Relaxed structures: CoPt2Ni3Si6

In CoPt2Ni3Si6, every Co atom was replaced by Mo, Ru or Pd. Each began in the structure of CoPt2Ni3Si6, and the atoms and the lattice relaxed within its symmetry.

CoPt2Ni3Si6 (P4mm), relaxed in optB88-vdW (SIESTA):
{"group": "P4mm", "cell": {"a": 3.285, "c": 14.498}, "sites": [["Co", "1b", 0.5, 0.5, 0.1005], ["Ni", "1a", 0, 0, 0.5645], ["Ni", "1a", 0, 0, 0.8822], ["Ni", "1b", 0.5, 0.5, 0.7828], ["Pt", "1a", 0, 0, 0.2187], ["Pt", "1b", 0.5, 0.5, 0.451], ["Si", "1a", 0, 0, 0.0456], ["Si", "1a", 0, 0, 0.3908], ["Si", "1a", 0, 0, 0.7247], ["Si", "1b", 0.5, 0.5, 0.2727], ["Si", "1b", 0.5, 0.5, 0.6224], ["Si", "1b", 0.5, 0.5, 0.9441]]}

MoPt2Ni3Si6 (P4mm), relaxed in optB88-vdW (SIESTA):
{"group": "P4mm", "cell": {"a": 3.293, "c": 15.009}, "sites": [["Mo", "1b", 0.5, 0.5, 0.103], ["Ni", "1a", 0, 0, 0.5663], ["Ni", "1a", 0, 0, 0.8733], ["Ni", "1b", 0.5, 0.5, 0.7764], ["Pt", "1a", 0, 0, 0.2313], ["Pt", "1b", 0.5, 0.5, 0.4573], ["Si", "1a", 0, 0, 0.0331], ["Si", "1a", 0, 0, 0.3979], ["Si", "1a", 0, 0, 0.7211], ["Si", "1b", 0.5, 0.5, 0.2859], ["Si", "1b", 0.5, 0.5, 0.6219], ["Si", "1b", 0.5, 0.5, 0.9326]]}

RuPt2Ni3Si6 (P4mm), spin-polarized, relaxed in optB88-vdW (SIESTA):
{"group": "P4mm", "cell": {"a": 3.297, "c": 14.809}, "sites": [["Ni", "1a", 0, 0, 0.5655], ["Ni", "1a", 0, 0, 0.8769], ["Ni", "1b", 0.5, 0.5, 0.7785], ["Pt", "1a", 0, 0, 0.2302], ["Pt", "1b", 0.5, 0.5, 0.4545], ["Ru", "1b", 0.5, 0.5, 0.1004], ["Si", "1a", 0, 0, 0.0379], ["Si", "1a", 0, 0, 0.3963], ["Si", "1a", 0, 0, 0.7223], ["Si", "1b", 0.5, 0.5, 0.2799], ["Si", "1b", 0.5, 0.5, 0.6219], ["Si", "1b", 0.5, 0.5, 0.9357]]}

PdPt2Ni3Si6 (P4mm), relaxed in optB88-vdW (SIESTA):
{"group": "P4mm", "cell": {"a": 3.338, "c": 14.675}, "sites": [["Ni", "1a", 0, 0, 0.5641], ["Ni", "1a", 0, 0, 0.8801], ["Ni", "1b", 0.5, 0.5, 0.778], ["Pd", "1b", 0.5, 0.5, 0.1041], ["Pt", "1a", 0, 0, 0.2261], ["Pt", "1b", 0.5, 0.5, 0.453], ["Si", "1a", 0, 0, 0.0395], ["Si", "1a", 0, 0, 0.3969], ["Si", "1a", 0, 0, 0.722], ["Si", "1b", 0.5, 0.5, 0.2817], ["Si", "1b", 0.5, 0.5, 0.6213], ["Si", "1b", 0.5, 0.5, 0.9333]]}
